Relaxed structures: CrRu3

One point defect at a time was put into CrRu3: Cr vacancy; Ru-on-Cr antisite. The perfect cell has 36 atoms. Its lattice was held, and the atoms relaxed.

CrRu3 (Imm2), relaxed in r2SCAN+rVV10:
{"group": "Imm2", "cell": {"a": 2.674, "b": 8.404, "c": 4.606}, "sites": [["Cr", "2b", 0, 0.5, 0.9997], ["Ru", "2a", 0, 0, 0.991], ["Ru", "4d", 0, 0.2463, 0.3299]]}

A neutral Cr vacancy in CrRu3 (Imm2), 36-atom cell, relaxed in r2SCAN:
{"group": "Imm2", "cell": {"a": 8.044, "b": 8.423, "c": 13.854}, "sites": [["Cr", "2b", 0, 0.5, 0.334], ["Cr", "2b", 0, 0.5, 0.6672], ["Cr", "4c", 0.1632, 0, 0.8319], ["Cr", "4c", 0.17, 0, 0.167], ["Cr", "4c", 0.1708, 0, 0.5009], ["Ru", "2a", 0, 0, 0.0032], ["Ru", "2a", 0, 0, 0.3373], ["Ru", "2a", 0, 0, 0.6686], ["Ru", "4c", 0.1656, 0.5, 0.8353], ["Ru", "4c", 0.1675, 0.5, 0.1692], ["Ru", "4c", 0.1682, 0.5, 0.5041], ["Ru", "4d", 0, 0.2441, 0.8906], ["Ru", "4d", 0, 0.2445, 0.5562], ["Ru", "4d", 0, 0.247, 0.2237], ["Ru", "8e", 0.1655, 0.2527, 0.0567], ["Ru", "8e", 0.1661, 0.2533, 0.7233], ["Ru", "8e", 0.1676, 0.2545, 0.39]]}

A neutral Cr vacancy in CrRu3 (Imm2), 36-atom cell, relaxed in PBEsol:
{"group": "Imm2", "cell": {"a": 8.004, "b": 8.394, "c": 13.797}, "sites": [["Cr", "2b", 0, 0.5, 0.3339], ["Cr", "2b", 0, 0.5, 0.6677], ["Cr", "4c", 0.1639, 0, 0.8323], ["Cr", "4c", 0.1682, 0, 0.501], ["Cr", "4c", 0.1695, 0, 0.167], ["Ru", "2a", 0, 0, 0.0027], ["Ru", "2a", 0, 0, 0.3366], ["Ru", "2a", 0, 0, 0.6684], ["Ru", "4c", 0.1656, 0.5, 0.8352], ["Ru", "4c", 0.1675, 0.5, 0.1689], ["Ru", "4c", 0.168, 0.5, 0.5036], ["Ru", "4d", 0, 0.2447, 0.8906], ["Ru", "4d", 0, 0.2457, 0.5565], ["Ru", "4d", 0, 0.2475, 0.2237], ["Ru", "8e", 0.1655, 0.2523, 0.0567], ["Ru", "8e", 0.1663, 0.2529, 0.7235], ["Ru", "8e", 0.1674, 0.2537, 0.3902]]}

A neutral Cr vacancy in CrRu3 (Imm2), 36-atom cell, relaxed in r2SCAN+rVV10:
{"group": "Imm2", "cell": {"a": 8.023, "b": 8.404, "c": 13.817}, "sites": [["Cr", "2b", 0, 0.5, 0.3339], ["Cr", "2b", 0, 0.5, 0.6673], ["Cr", "4c", 0.1633, 0, 0.832], ["Cr", "4c", 0.1698, 0, 0.1671], ["Cr", "4c", 0.1714, 0, 0.501], ["Ru", "2a", 0, 0, 0.0031], ["Ru", "2a", 0, 0, 0.3374], ["Ru", "2a", 0, 0, 0.6685], ["Ru", "4c", 0.1656, 0.5, 0.8356], ["Ru", "4c", 0.1673, 0.5, 0.1691], ["Ru", "4c", 0.1682, 0.5, 0.5041], ["Ru", "4d", 0, 0.2444, 0.8907], ["Ru", "4d", 0, 0.2446, 0.5562], ["Ru", "4d", 0, 0.2468, 0.2237], ["Ru", "8e", 0.1654, 0.2531, 0.0566], ["Ru", "8e", 0.1662, 0.2533, 0.7233], ["Ru", "8e", 0.1676, 0.2547, 0.39]]}

A neutral Ru-on-Cr antisite in CrRu3 (Imm2), 36-atom cell, relaxed in r2SCAN:
{"group": "Imm2", "cell": {"a": 8.044, "b": 8.423, "c": 13.854}, "sites": [["Cr", "2b", 0, 0.5, 0.3329], ["Cr", "2b", 0, 0.5, 0.6676], ["Cr", "4c", 0.1659, 0, 0.1661], ["Cr", "4c", 0.1664, 0, 0.8342], ["Cr", "4c", 0.1671, 0, 0.5006], ["Ru", "2a", 0, 0, 0.0029], ["Ru", "2a", 0, 0, 0.3367], ["Ru", "2a", 0, 0, 0.6698], ["Ru", "2b", 0, 0.5, 0.0006], ["Ru", "4c", 0.166, 0.5, 0.5031], ["Ru", "4c", 0.1666, 0.5, 0.8344], ["Ru", "4c", 0.1679, 0.5, 0.1704], ["Ru", "4d", 0, 0.2444, 0.8886], ["Ru", "4d", 0, 0.2456, 0.5565], ["Ru", "4d", 0, 0.246, 0.2237], ["Ru", "8e", 0.1665, 0.2535, 0.3899], ["Ru", "8e", 0.1667, 0.2536, 0.7233], ["Ru", "8e", 0.1687, 0.251, 0.0575]]}

A neutral Ru-on-Cr antisite in CrRu3 (Imm2), 36-atom cell, relaxed in PBEsol:
{"group": "Imm2", "cell": {"a": 8.004, "b": 8.394, "c": 13.797}, "sites": [["Cr", "2a", 0, 0, 0.3331], ["Cr", "2a", 0, 0, 0.6677], ["Cr", "4c", 0.1662, 0.5, 0.1664], ["Cr", "4c", 0.1663, 0.5, 0.8342], ["Cr", "4c", 0.1668, 0.5, 0.5007], ["Ru", "2a", 0, 0, 0.0007], ["Ru", "2b", 0, 0.5, 0.0027], ["Ru", "2b", 0, 0.5, 0.3363], ["Ru", "2b", 0, 0.5, 0.6693], ["Ru", "4c", 0.1661, 0, 0.5028], ["Ru", "4c", 0.1667, 0, 0.8343], ["Ru", "4c", 0.1678, 0, 0.1701], ["Ru", "4d", 0, 0.2536, 0.2237], ["Ru", "4d", 0, 0.2537, 0.5566], ["Ru", "4d", 0, 0.255, 0.8888], ["Ru", "8e", 0.1665, 0.2469, 0.39], ["Ru", "8e", 0.1667, 0.2468, 0.7234], ["Ru", "8e", 0.1686, 0.2492, 0.0575]]}

A neutral Ru-on-Cr antisite in CrRu3 (Imm2), 36-atom cell, relaxed in r2SCAN+rVV10:
{"group": "Imm2", "cell": {"a": 8.023, "b": 8.404, "c": 13.817}, "sites": [["Cr", "2a", 0, 0, 0.3329], ["Cr", "2a", 0, 0, 0.6676], ["Cr", "4c", 0.1659, 0.5, 0.1661], ["Cr", "4c", 0.1664, 0.5, 0.8342], ["Cr", "4c", 0.1671, 0.5, 0.5006], ["Ru", "2a", 0, 0, 0.0006], ["Ru", "2b", 0, 0.5, 0.0029], ["Ru", "2b", 0, 0.5, 0.3367], ["Ru", "2b", 0, 0.5, 0.6697], ["Ru", "4c", 0.166, 0, 0.5031], ["Ru", "4c", 0.1667, 0, 0.8344], ["Ru", "4c", 0.1679, 0, 0.1704], ["Ru", "4d", 0, 0.254, 0.2237], ["Ru", "4d", 0, 0.2544, 0.5565], ["Ru", "4d", 0, 0.2555, 0.8887], ["Ru", "8e", 0.1665, 0.2465, 0.3899], ["Ru", "8e", 0.1667, 0.2464, 0.7233], ["Ru", "8e", 0.1687, 0.249, 0.0575]]}
